Sr2Pd2In3 (C2/m)

The starting structure is a calculated one from the Alexandria database (agm002189320).

How was it computed?
r2SCAN: meta-GGA DFT (our DFT code), gave the structure
HSE06: hybrid DFT (our DFT code), at the r2SCAN geometry
PBEsol: plane-wave DFT (our DFT code), relaxed for itself
PET-MAD-S 1.6: machine-learned potential, relaxed for itself

Computing times, on virtual CPUs of a shared AMD EPYC server
Method | k-points | One run
r2SCAN (our DFT code) | 9×9×5 | 2 min on 1 CPU
r2SCAN (VASP) | 9×9×5 | not given
PBEsol (our DFT code) | 9×9×5 | 70 s on 1 CPU
r2SCAN+D3(BJ)-ATM (our DFT code) | 9×9×5 | 76 s on 1 CPU
rMS-RPBEl (VASP) | 9×9×5 | not given
HSE06 (our DFT code) | 9×9×5 | 92 s on 8 CPUs
HSEsol (our DFT code) | 9×9×5 | 83 s on 8 CPUs
PET-MAD-S 1.6 | n/a | under 1 s on 1 CPU
One run is the wall time to compute the 7-atom cell from scratch, at fixed geometry with those k-points, plus any analysis of its bands, orbitals and charges, which differs between methods.

HSE06 tends to make a metal's bands too wide and its moments too large, so a GGA is often nearer to measurement. The density of states is a broadened average over interpolated bands, and can be 20% or more from the value at the Fermi level itself.

Where are the atoms?
The crystal is monoclinic (C2/m). Its primitive cell in extended XYZ format, in Å:
7
Lattice="5.6008 -2.2403 -0.038 5.6008 2.2403 -0.038 -3.5972 0 7.0666" pbc="T T T"
Sr 3.215 0 1.575
Sr 4.39 0 5.416
Pd 1.289 0 5.607
Pd 6.316 0 1.383
In 0 0 0
In 0.005 0 3.117
In 7.599 0 3.874

What does the calculation predict?
Property | r2SCAN | HSE06 | PBEsol | PET-MAD-S 1.6
Formation energy (eV/atom) | −0.678 | n/a | −0.614 | −0.690
Volume per atom (Å³) | 25.25 | n/a | 24.40 | 24.97
Bulk modulus (GPa) | n/a | n/a | 57 | 54
Density of states at E_F (states/eV per atom) | 0.46 | 0.39 | 0.49 | n/a
Shear modulus (GPa) | n/a | n/a | 26 | 26
Debye temperature from elasticity (K) | n/a | n/a | 219 | 222
Highest phonon at Γ (cm⁻¹) | n/a | n/a | 177 | 164

It has no band gap in r2SCAN. It has none in HSE06 or HSEsol either.

What is known of its stability?
At 0 K, PBEsol finds no imaginary vibration at the zone centre.